Relaxed structures: CdGeN2

Biaxial strain was applied to CdGeN2 in the (0001) plane. Positive strain is tensile. Indices refer to the conventional cell of the ordered crystal (P3m1). The atoms and the rest of the lattice relaxed, so that the only stress is the imposed one.

CdGeN2 (P3m1), relaxed in PBE (GPAW) (doubtful):
{"group": "P3m1", "cell": {"a": 3.327, "c": 5.825}, "sites": [["Cd", "1b", "1/3", "2/3", 0.506], ["Ge", "1a", 0, 0, 0.0236], ["N", "1a", 0, 0, 0.3301], ["N", "1b", "1/3", "2/3", 0.9002]]}

CdGeN2 (P3m1), +1% biaxial strain in the (0001) plane, relaxed in PBE (GPAW) (doubtful):
{"group": "P3m1", "cell": {"a": 3.36, "c": 5.794}, "sites": [["Cd", "1b", "1/3", "2/3", 0.5041], ["Ge", "1a", 0, 0, 0.0231], ["N", "1a", 0, 0, 0.3319], ["N", "1b", "1/3", "2/3", 0.9009]]}

CdGeN2 (P3m1), +2% biaxial strain in the (0001) plane, relaxed in PBE (GPAW) (doubtful):
{"group": "P3m1", "cell": {"a": 3.394, "c": 5.763}, "sites": [["Cd", "1b", "1/3", "2/3", 0.5021], ["Ge", "1a", 0, 0, 0.0226], ["N", "1a", 0, 0, 0.3337], ["N", "1b", "1/3", "2/3", 0.9016]]}

CdGeN2 (P3m1), +3% biaxial strain in the (0001) plane, relaxed in PBE (GPAW) (doubtful):
{"group": "P3m1", "cell": {"a": 3.427, "c": 5.732}, "sites": [["Cd", "1b", "1/3", "2/3", 0.5002], ["Ge", "1a", 0, 0, 0.0221], ["N", "1a", 0, 0, 0.3355], ["N", "1b", "1/3", "2/3", 0.9022]]}

CdGeN2 (P3m1), +3% biaxial strain in the (0001) plane, other dimensions held, relaxed in PBE (GPAW) (doubtful):
{"group": "P3m1", "cell": {"a": 3.427, "c": 5.825}, "sites": [["Cd", "1b", "1/3", "2/3", 0.5002], ["Ge", "1a", 0, 0, 0.0239], ["N", "1a", 0, 0, 0.3336], ["N", "1b", "1/3", "2/3", 0.9024]]}
